Relaxed structures: NbSe2

Shear strain was applied to NbSe2 between [1-100] and [0001]. The strain is the decrease of the right angle between them, in hundredths of a radian. Only the atoms relaxed in the strained cells.

NbSe2 (P63/mmc), relaxed in LDA (VASP):
{"group": "P6_3/mmc", "cell": {"a": 3.4, "c": 12.516}, "sites": [["Nb", "2c", "1/3", "2/3", 0.25], ["Se", "4f", "1/3", "2/3", 0.617]]}

NbSe2 (P63/mmc), relaxed in SCAN+rVV10 (VASP):
{"group": "P6_3/mmc", "cell": {"a": 3.456, "c": 13.014}, "sites": [["Nb", "2c", "1/3", "2/3", 0.25], ["Se", "4f", "1/3", "2/3", 0.6222]]}

NbSe2 (P63/mmc), relaxed in vdW-DF-cx (SIESTA):
{"group": "P6_3/mmc", "cell": {"a": 3.458, "c": 12.976}, "sites": [["Nb", "2c", "1/3", "2/3", 0.25], ["Se", "4f", "1/3", "2/3", 0.6195]]}

NbSe2 (P63/mmc), +1.5% shear strain between [1-100] and [0001], relaxed in r2SCAN+D3(BJ) (our DFT code):
{"group": "C2/m", "cell": {"a": 5.991, "b": 3.459, "c": 12.909, "beta": 90.86}, "sites": [["Nb", "4i", 0.166, 0.5, 0.2501], ["Se", "4i", 0.1636, 0.5, 0.6212], ["Se", "4i", 0.1711, 0.5, 0.8787]]}

NbSe2 (P63/mmc), +1.5% shear strain between [1-100] and [0001], relaxed in rVV10 (our DFT code):
{"group": "C2/m", "cell": {"a": 6.074, "b": 3.507, "c": 12.982, "beta": 90.86}, "sites": [["Nb", "4i", 0.1659, 0.5, 0.2498], ["Se", "4i", 0.1637, 0.5, 0.6198], ["Se", "4i", 0.1712, 0.5, 0.8806]]}

NbSe2 (P63/mmc), +1.5% shear strain between [1-100] and [0001], relaxed in LDA (VASP):
{"group": "C2/m", "cell": {"a": 5.889, "b": 3.4, "c": 12.517, "beta": 90.86}, "sites": [["Nb", "4i", 0.1651, 0.5, 0.25], ["Se", "4i", 0.1644, 0.5, 0.617], ["Se", "4i", 0.1721, 0.5, 0.883]]}

NbSe2 (P63/mmc), +1.5% shear strain between [1-100] and [0001], relaxed in SCAN+rVV10 (VASP):
{"group": "C2/m", "cell": {"a": 5.987, "b": 3.456, "c": 13.014, "beta": 90.86}, "sites": [["Nb", "4i", 0.1633, 0.5, 0.2496], ["Se", "4i", 0.1662, 0.5, 0.6225], ["Se", "4i", 0.1738, 0.5, 0.8781]]}

NbSe2 (P63/mmc), +1.5% shear strain between [1-100] and [0001], relaxed in HSE06+D3(BJ) (our DFT code):
{"group": "C2/m", "cell": {"a": 5.868, "b": 3.388, "c": 12.391, "beta": 90.86}, "sites": [["Nb", "4i", 0.1658, 0.5, 0.25], ["Se", "4i", 0.1638, 0.5, 0.6158], ["Se", "4i", 0.1713, 0.5, 0.8842]]}

NbSe2 (P63/mmc), +3% shear strain between [1-100] and [0001], relaxed in r2SCAN+D3(BJ) (our DFT code):
{"group": "C2/m", "cell": {"a": 5.991, "b": 3.459, "c": 12.91, "beta": 91.72}, "sites": [["Nb", "4i", 0.1641, 0.5, 0.2501], ["Se", "4i", 0.1616, 0.5, 0.6212], ["Se", "4i", 0.1767, 0.5, 0.8787]]}

NbSe2 (P63/mmc), +3% shear strain between [1-100] and [0001], relaxed in rVV10 (our DFT code):
{"group": "C2/m", "cell": {"a": 6.075, "b": 3.507, "c": 12.983, "beta": 91.72}, "sites": [["Nb", "4i", 0.1645, 0.5, 0.2497], ["Se", "4i", 0.1612, 0.5, 0.6198], ["Se", "4i", 0.1763, 0.5, 0.8808]]}

NbSe2 (P63/mmc), +3% shear strain between [1-100] and [0001], relaxed in LDA (VASP):
{"group": "C2/m", "cell": {"a": 5.889, "b": 3.4, "c": 12.518, "beta": 91.72}, "sites": [["Nb", "4i", 0.161, 0.5, 0.25], ["Se", "4i", 0.1645, 0.5, 0.6169], ["Se", "4i", 0.18, 0.5, 0.883]]}

NbSe2 (P63/mmc), +3% shear strain between [1-100] and [0001], relaxed in SCAN+rVV10 (VASP):
{"group": "C2/m", "cell": {"a": 5.987, "b": 3.456, "c": 13.015, "beta": 91.72}, "sites": [["Nb", "4i", 0.163, 0.5, 0.2496], ["Se", "4i", 0.1627, 0.5, 0.6225], ["Se", "4i", 0.1778, 0.5, 0.8782]]}

NbSe2 (P63/mmc), +3% shear strain between [1-100] and [0001], relaxed in HSE06+D3(BJ) (our DFT code):
{"group": "C2/m", "cell": {"a": 5.868, "b": 3.388, "c": 12.392, "beta": 91.72}, "sites": [["Nb", "4i", 0.1627, 0.5, 0.25], ["Se", "4i", 0.163, 0.5, 0.6158], ["Se", "4i", 0.178, 0.5, 0.8841]]}

NbSe2 (P63/mmc), +4.5% shear strain between [1-100] and [0001], relaxed in r2SCAN+D3(BJ) (our DFT code):
{"group": "C2/m", "cell": {"a": 5.992, "b": 3.459, "c": 12.912, "beta": 92.58}, "sites": [["Nb", "4i", 0.1579, 0.5, 0.2502], ["Se", "4i", 0.1638, 0.5, 0.621], ["Se", "4i", 0.1868, 0.5, 0.8786]]}

NbSe2 (P63/mmc), +4.5% shear strain between [1-100] and [0001], relaxed in rVV10 (our DFT code):
{"group": "C2/m", "cell": {"a": 6.075, "b": 3.507, "c": 12.985, "beta": 92.58}, "sites": [["Nb", "4i", 0.1572, 0.5, 0.2501], ["Se", "4i", 0.1645, 0.5, 0.6193], ["Se", "4i", 0.1876, 0.5, 0.8803]]}

NbSe2 (P63/mmc), +4.5% shear strain between [1-100] and [0001], relaxed in LDA (VASP):
{"group": "C2/m", "cell": {"a": 5.89, "b": 3.4, "c": 12.52, "beta": 92.58}, "sites": [["Nb", "4i", 0.1543, 0.5, 0.2499], ["Se", "4i", 0.1671, 0.5, 0.6169], ["Se", "4i", 0.1907, 0.5, 0.883]]}

NbSe2 (P63/mmc), +4.5% shear strain between [1-100] and [0001], relaxed in SCAN+rVV10 (VASP):
{"group": "C2/m", "cell": {"a": 5.988, "b": 3.456, "c": 13.017, "beta": 92.58}, "sites": [["Nb", "4i", 0.159, 0.5, 0.2504], ["Se", "4i", 0.1628, 0.5, 0.6218], ["Se", "4i", 0.1859, 0.5, 0.8774]]}

NbSe2 (P63/mmc), +4.5% shear strain between [1-100] and [0001], relaxed in HSE06+D3(BJ) (our DFT code):
{"group": "C2/m", "cell": {"a": 5.869, "b": 3.388, "c": 12.394, "beta": 92.58}, "sites": [["Nb", "4i", 0.1566, 0.5, 0.2501], ["Se", "4i", 0.165, 0.5, 0.6156], ["Se", "4i", 0.188, 0.5, 0.8841]]}

NbSe2 (P63/mmc), +4.5% shear strain between [1-100] and [0001], relaxed in vdW-DF-cx (SIESTA):
{"group": "C2/m", "cell": {"a": 5.992, "b": 3.458, "c": 12.978, "beta": 92.58}, "sites": [["Nb", "4i", 0.162, 0.5, 0.2501], ["Se", "4i", 0.1598, 0.5, 0.6193], ["Se", "4i", 0.1827, 0.5, 0.8804]]}
